Relaxed structures: GeSb2Se2Te2

In a sheet of GeSb2Se2Te2, every Sb atom was replaced by Sc or Bi. Each began in the structure of GeSb2Se2Te2, and the atoms and the in-plane lattice relaxed within its symmetry.

A sheet of GeSb2Se2Te2, relaxed in rev-vdW-DF2 (Quantum ESPRESSO):
7
Lattice="-2.0627 -3.5727 0 4.1254 0 0 0 0 23.6658" pbc="T T F"
Se 0 0 6.464
Sb 2.063 -1.191 7.965
Te 0 -2.382 10.062
Sb 0 0 12.12
Se 2.063 -1.191 13.676
Ge 0 -2.382 15.738
Te 0 0 17.215

A sheet of GeSc2Se2Te2, relaxed in rev-vdW-DF2 (Quantum ESPRESSO):
7
Lattice="-1.9822 -3.4333 0 3.9644 0 0 0 0 23.7546" pbc="T T F"
Se 0 0 6.71
Sc 1.982 -1.144 7.975
Te 0 -2.289 9.958
Sc 0 0 11.926
Se 1.982 -1.144 13.221
Ge 0 -2.289 16.019
Te 0 0 17.564

A sheet of GeBi2Se2Te2, relaxed in rev-vdW-DF2 (Quantum ESPRESSO):
7
Lattice="-2.0992 -3.6359 0 4.1984 0 0 0 0 24.5045" pbc="T T F"
Se 0 0 6.721
Bi 2.099 -1.212 8.259
Te 0 -2.424 10.423
Bi 0 0 12.557
Se 2.099 -1.212 14.136
Ge 0 -2.424 16.236
Te 0 0 17.681
